Relaxed structures: La2CuAl3

One point defect at a time was put into La2CuAl3: Al vacancy; Cu vacancy; Al interstitial. The perfect cell has 36 atoms. Its lattice was held, and the atoms relaxed.

La2CuAl3 (P63/mmc), relaxed in r2SCAN:
{"group": "P6_3/mmc", "cell": {"a": 5.81, "c": 8.745}, "sites": [["Al", "6h", 0.1622, 0.3243, 0.75], ["Cu", "2a", 0, 0, 0], ["La", "4f", "1/3", "2/3", 0.0757]]}

La2CuAl3 (P63/mmc), relaxed in PBEsol:
{"group": "P6_3/mmc", "cell": {"a": 5.759, "c": 8.624}, "sites": [["Al", "6h", 0.1626, 0.3253, 0.75], ["Cu", "2a", 0, 0, 0], ["La", "4f", "1/3", "2/3", 0.0761]]}

A neutral Al vacancy in La2CuAl3 (P63/mmc), 36-atom cell, relaxed in r2SCAN:
{"group": "C2", "cell": {"a": 17.429, "b": 10.063, "c": 10.499, "beta": 123.6}, "sites": [["Al", "2a", 0, 0.9204, 0], ["Al", "4c", 0.0781, 0.5076, 0.4989], ["Al", "4c", 0.0817, 0.1615, 0.9996], ["Al", "4c", 0.0865, 0.6633, 0.9996], ["Al", "4c", 0.0981, 0.0156, 0.4993], ["Al", "4c", 0.1688, 0.2545, 0.4996], ["Al", "4c", 0.1699, 0.4158, 0.0066], ["Al", "4c", 0.2464, 0.5036, 0.5001], ["Al", "4c", 0.2486, 0.6614, 0.0001], ["Cu", "4c", 0.0856, 0.0848, 0.2475], ["Cu", "4c", 0.0877, 0.5688, 0.7609], ["Cu", "4c", 0.2472, 0.5862, 0.2489], ["La", "4c", 0.0568, 0.4161, 0.1741], ["La", "4c", 0.0588, 0.249, 0.6757], ["La", "4c", 0.097, 0.9075, 0.7894], ["La", "4c", 0.1076, 0.7524, 0.3224], ["La", "4c", 0.2231, 0.7516, 0.6729], ["La", "4c", 0.2249, 0.9169, 0.1713]]}

A neutral Al vacancy in La2CuAl3 (P63/mmc), 36-atom cell, relaxed in PBEsol:
{"group": "C2", "cell": {"a": 17.278, "b": 9.975, "c": 10.37, "beta": 123.74}, "sites": [["Al", "2a", 0, 0.9202, 0], ["Al", "4c", 0.0784, 0.5091, 0.4994], ["Al", "4c", 0.0819, 0.1619, 0.9994], ["Al", "4c", 0.0861, 0.663, 0.0002], ["Al", "4c", 0.0945, 0.0141, 0.4994], ["Al", "4c", 0.1688, 0.2534, 0.5002], ["Al", "4c", 0.1698, 0.4156, 0.0066], ["Al", "4c", 0.2479, 0.5041, 0.5005], ["Al", "4c", 0.249, 0.6612, 0.001], ["Cu", "4c", 0.0853, 0.0848, 0.2482], ["Cu", "4c", 0.0872, 0.57, 0.7599], ["Cu", "4c", 0.2478, 0.5855, 0.2498], ["La", "4c", 0.0571, 0.4159, 0.1748], ["La", "4c", 0.0588, 0.2504, 0.6756], ["La", "4c", 0.0986, 0.9066, 0.7949], ["La", "4c", 0.1073, 0.7526, 0.3229], ["La", "4c", 0.2228, 0.7517, 0.6726], ["La", "4c", 0.2248, 0.9169, 0.1714]]}

A neutral Cu vacancy in La2CuAl3 (P63/mmc), 36-atom cell, relaxed in r2SCAN:
{"group": "R-3", "cell": {"a": 10.063, "c": 26.234}, "sites": [["Al", "18f", 0.0001, 0.162, 0.75], ["Al", "18f", 0.0003, 0.1622, 0.417], ["Al", "18f", 0.0004, 0.8351, 0.9134], ["Cu", "3b", 0, 0, 0.5], ["Cu", "6c", 0, 0, 0.1684], ["Cu", "6c", 0, 0, 0.3335], ["La", "18f", 0.0003, 0.6673, 0.3575], ["La", "18f", 0.001, 0.6687, 0.1406]]}

A neutral Cu vacancy in La2CuAl3 (P63/mmc), 36-atom cell, relaxed in PBEsol:
{"group": "R-3", "cell": {"a": 9.975, "c": 25.871}, "sites": [["Al", "18f", 0.0001, 0.1624, 0.7501], ["Al", "18f", 0.0002, 0.1625, 0.4171], ["Al", "18f", 0.0003, 0.8353, 0.914], ["Cu", "3b", 0, 0, 0.5], ["Cu", "6c", 0, 0, 0.1681], ["Cu", "6c", 0, 0, 0.3335], ["La", "18f", 0.0002, 0.6656, 0.0244], ["La", "18f", 0.0008, 0.6687, 0.1405]]}

A neutral Al interstitial in La2CuAl3 (P63/mmc), 36-atom cell, relaxed in r2SCAN:
37
Lattice="-8.7145 5.0313 0 -8.7145 -5.0313 0 5.8096 0 8.7448" pbc="T T T"
Cu -5.862 -0.068 0.019
Cu -8.734 4.961 0.01
La -2.911 -1.749 0.62
La -8.763 -1.766 0.701
La -5.845 3.222 0.789
Al -7.375 0.717 2.041
Al -7.387 -4.221 2.14
Al -5.83 -1.836 2.132
Al -4.359 0.699 2.098
Al -12.997 0.824 2.114
Al -11.655 -1.656 2.21
Al -1.46 0.744 2.23
Al -10.203 0.759 2.19
Al -8.732 3.361 2.184
La -8.746 -1.762 3.735
La -2.907 -1.775 3.707
Cu -5.924 1.398 3.795
La -5.813 3.869 3.848
Cu -11.574 -0.043 4.402
Cu -0.092 -0.049 4.415
Al -5.801 -0.66 4.564
La -8.71 1.575 5.024
La -2.998 1.577 5.024
La -5.84 -3.513 5.138
Al -5.857 1.576 6.497
Al -2.901 -3.475 6.605
Al -10.193 -0.925 6.599
Al -1.479 -0.916 6.585
Al 1.275 -0.882 6.627
Al -0.061 1.57 6.612
Al -4.239 4.16 6.615
Al -7.349 -0.992 6.726
Al -4.317 -0.997 6.701
La -8.737 1.575 8.095
La -2.953 1.608 8.063
La -5.831 -3.453 8.151
Cu -5.821 -0.101 8.741

A neutral Al interstitial in La2CuAl3 (P63/mmc), 36-atom cell, relaxed in PBEsol:
37
Lattice="-8.6388 4.9876 0 -8.6388 -4.9876 0 5.7592 0 8.6238" pbc="T T T"
Cu -5.808 -0.077 0.017
Cu -8.66 4.916 0.014
La -2.879 -1.732 0.621
La -8.692 -1.759 0.693
La -5.796 3.188 0.787
Al -7.318 0.693 1.996
Al -7.318 -4.184 2.106
Al -5.778 -1.829 2.073
Al -4.326 0.686 2.077
Al -12.882 0.823 2.07
Al -11.556 -1.653 2.183
Al -10.11 0.749 2.156
Al -1.448 0.736 2.202
Al -8.645 3.318 2.166
La -2.873 -1.765 3.657
La -8.669 -1.746 3.686
Cu -5.909 1.413 3.757
La -5.744 3.861 3.797
Cu -11.473 -0.038 4.34
Cu -0.084 -0.047 4.354
Al -5.737 -0.66 4.473
La -8.644 1.562 4.957
La -2.976 1.564 4.952
La -5.794 -3.478 5.069
Al -5.811 1.583 6.42
Al -2.882 -3.441 6.513
Al -10.107 -0.917 6.51
Al -1.465 -0.905 6.496
Al 1.283 -0.885 6.536
Al -0.06 1.558 6.523
Al -4.221 4.118 6.53
Al -7.283 -0.979 6.642
Al -4.28 -0.983 6.616
La -2.93 1.597 7.945
La -5.78 -3.422 8.042
La -8.665 1.558 7.975
Cu -5.766 -0.094 8.617
